Relaxed structures: Nb2C

In Nb2C, every Nb atom was replaced by Ti, Zr or Mo. Each began in the structure of Nb2C, and the atoms and the lattice relaxed within its symmetry.

Nb2C (P-3m1), relaxed in OFR2 (VASP):
{"group": "P-3m1", "cell": {"a": 3.12, "c": 4.959}, "sites": [["C", "1a", 0, 0, 0], ["Nb", "2d", "1/3", "2/3", 0.2518]]}

Nb2C (P-3m1), relaxed in revTPSS (VASP):
{"group": "P-3m1", "cell": {"a": 3.131, "c": 4.978}, "sites": [["C", "1a", 0, 0, 0], ["Nb", "2d", "1/3", "2/3", 0.2519]]}

Ti2C (P-3m1), relaxed in revTPSS (VASP):
{"group": "P-3m1", "cell": {"a": 3.046, "c": 4.867}, "sites": [["C", "1a", 0, 0, 0], ["Ti", "2d", "1/3", "2/3", 0.2417]]}

Zr2C (P-3m1), relaxed in LDA (our DFT code):
{"group": "P-3m1", "cell": {"a": 3.27, "c": 5.351}, "sites": [["C", "1a", 0, 0, 0], ["Zr", "2d", "1/3", "2/3", 0.2346]]}

Zr2C (P-3m1), relaxed in revTPSS (VASP):
{"group": "P-3m1", "cell": {"a": 3.31, "c": 5.414}, "sites": [["C", "1a", 0, 0, 0], ["Zr", "2d", "1/3", "2/3", 0.2345]]}

Mo2C (P-3m1), relaxed in LDA (our DFT code):
{"group": "P-3m1", "cell": {"a": 3.016, "c": 4.594}, "sites": [["C", "1a", 0, 0, 0], ["Mo", "2d", "1/3", "2/3", 0.2514]]}

Mo2C (P-3m1), relaxed in revTPSS (VASP):
{"group": "P-3m1", "cell": {"a": 3.039, "c": 4.645}, "sites": [["C", "1a", 0, 0, 0], ["Mo", "2d", "1/3", "2/3", 0.2516]]}

Zr2C (P-3m1), held on the lattice of Nb2C, relaxed in r2SCAN (our DFT code):
{"group": "P-3m1", "cell": {"a": 3.133, "c": 4.983}, "sites": [["C", "1a", 0, 0, 0], ["Zr", "2d", "1/3", "2/3", 0.2548]]}

Zr2C (P-3m1), held on the lattice of Nb2C, relaxed in PBEsol (VASP):
{"group": "P-3m1", "cell": {"a": 3.108, "c": 4.947}, "sites": [["C", "1a", 0, 0, 0], ["Zr", "2d", "1/3", "2/3", 0.2562]]}

Zr2C (P-3m1), held on the lattice of Nb2C, relaxed in LDA (our DFT code):
{"group": "P-3m1", "cell": {"a": 3.092, "c": 4.921}, "sites": [["C", "1a", 0, 0, 0], ["Zr", "2d", "1/3", "2/3", 0.2569]]}

Zr2C (P-3m1), held on the lattice of Nb2C, relaxed in OFR2 (VASP):
{"group": "P-3m1", "cell": {"a": 3.12, "c": 4.958}, "sites": [["C", "1a", 0, 0, 0], ["Zr", "2d", "1/3", "2/3", 0.2567]]}

Zr2C (P-3m1), held on the lattice of Nb2C, relaxed in revTPSS (VASP):
{"group": "P-3m1", "cell": {"a": 3.131, "c": 4.978}, "sites": [["C", "1a", 0, 0, 0], ["Zr", "2d", "1/3", "2/3", 0.2551]]}

Zr2C (P-3m1), held on the lattice of Nb2C, relaxed in HSE06 (our DFT code):
{"group": "P-3m1", "cell": {"a": 3.114, "c": 4.965}, "sites": [["C", "1a", 0, 0, 0], ["Zr", "2d", "1/3", "2/3", 0.2533]]}
